Relaxed structures: Ta2Nb3V

In Ta2Nb3V, every V atom was replaced by Be, Ti or W. Each began in the structure of Ta2Nb3V, and the atoms and the lattice relaxed within its symmetry.

Ta2Nb3V (R-3m), relaxed in mBEEF (VASP):
{"group": "R-3m", "cell": {"a": 5.307, "c": 12.675}, "sites": [["Nb", "9d", 0, 0.5, 0.5], ["Ta", "6c", 0, 0, 0.3745], ["V", "3a", 0, 0, 0]]}

Ta2BeNb3 (R-3m), relaxed in PBEsol (our DFT code):
{"group": "R-3m", "cell": {"a": 5.172, "c": 12.833}, "sites": [["Be", "3b", 0, 0, 0.5], ["Nb", "9e", 0, 0.5, 0], ["Ta", "6c", 0, 0, 0.13]]}

Ta2BeNb3 (R-3m), relaxed in mBEEF (VASP):
{"group": "R-3m", "cell": {"a": 5.155, "c": 12.845}, "sites": [["Be", "3b", 0, 0, 0.5], ["Nb", "9e", 0, 0.5, 0], ["Ta", "6c", 0, 0, 0.1307]]}

Ta2BeNb3 (R-3m), relaxed in HSE06 (our DFT code):
{"group": "R-3m", "cell": {"a": 5.224, "c": 12.798}, "sites": [["Be", "3b", 0, 0, 0.5], ["Nb", "9e", 0, 0.5, 0], ["Ta", "6c", 0, 0, 0.1304]]}

Ta2TiNb3 (R-3m), relaxed in PBEsol (our DFT code):
{"group": "R-3m", "cell": {"a": 5.267, "c": 13.244}, "sites": [["Nb", "9e", 0, 0.5, 0], ["Ta", "6c", 0, 0, 0.1258], ["Ti", "3b", 0, 0, 0.5]]}

Ta2TiNb3 (R-3m), relaxed in mBEEF (VASP):
{"group": "R-3m", "cell": {"a": 5.244, "c": 13.346}, "sites": [["Nb", "9e", 0, 0.5, 0], ["Ta", "6c", 0, 0, 0.126], ["Ti", "3b", 0, 0, 0.5]]}

Ta2TiNb3 (R-3m), relaxed in HSE06 (our DFT code):
{"group": "R-3m", "cell": {"a": 5.251, "c": 13.552}, "sites": [["Nb", "9e", 0, 0.5, 0], ["Ta", "6c", 0, 0, 0.1264], ["Ti", "3b", 0, 0, 0.5]]}

Ta2Nb3W (R-3m), relaxed in PBEsol (our DFT code):
{"group": "R-3m", "cell": {"a": 5.334, "c": 13.044}, "sites": [["Nb", "9d", 0, 0.5, 0.5], ["Ta", "6c", 0, 0, 0.3743], ["W", "3a", 0, 0, 0]]}

Ta2Nb3W (R-3m), relaxed in mBEEF (VASP):
{"group": "R-3m", "cell": {"a": 5.328, "c": 12.973}, "sites": [["Nb", "9d", 0, 0.5, 0.5], ["Ta", "6c", 0, 0, 0.3743], ["W", "3a", 0, 0, 0]]}

Ta2Nb3W (R-3m), relaxed in HSE06 (our DFT code):
{"group": "R-3m", "cell": {"a": 5.364, "c": 13.068}, "sites": [["Nb", "9d", 0, 0.5, 0.5], ["Ta", "6c", 0, 0, 0.3746], ["W", "3a", 0, 0, 0]]}

Ta2TiNb3 (R-3m), held on the lattice of Ta2Nb3V, relaxed in r2SCAN (our DFT code):
{"group": "R-3m", "cell": {"a": 5.353, "c": 12.769}, "sites": [["Nb", "9d", 0, 0.5, 0.5], ["Ta", "6c", 0, 0, 0.3746], ["Ti", "3a", 0, 0, 0]]}

Ta2TiNb3 (R-3m), held on the lattice of Ta2Nb3V, relaxed in PBEsol (our DFT code):
{"group": "R-3m", "cell": {"a": 5.314, "c": 12.675}, "sites": [["Nb", "9d", 0, 0.5, 0.5], ["Ta", "6c", 0, 0, 0.375], ["Ti", "3a", 0, 0, 0]]}

Ta2TiNb3 (R-3m), held on the lattice of Ta2Nb3V, relaxed in mBEEF (VASP):
{"group": "R-3m", "cell": {"a": 5.307, "c": 12.676}, "sites": [["Nb", "9d", 0, 0.5, 0.5], ["Ta", "6c", 0, 0, 0.375], ["Ti", "3a", 0, 0, 0]]}

Ta2TiNb3 (R-3m), held on the lattice of Ta2Nb3V, relaxed in HSE06 (our DFT code):
{"group": "R-3m", "cell": {"a": 5.361, "c": 12.636}, "sites": [["Nb", "9d", 0, 0.5, 0.5], ["Ta", "6c", 0, 0, 0.3743], ["Ti", "3a", 0, 0, 0]]}
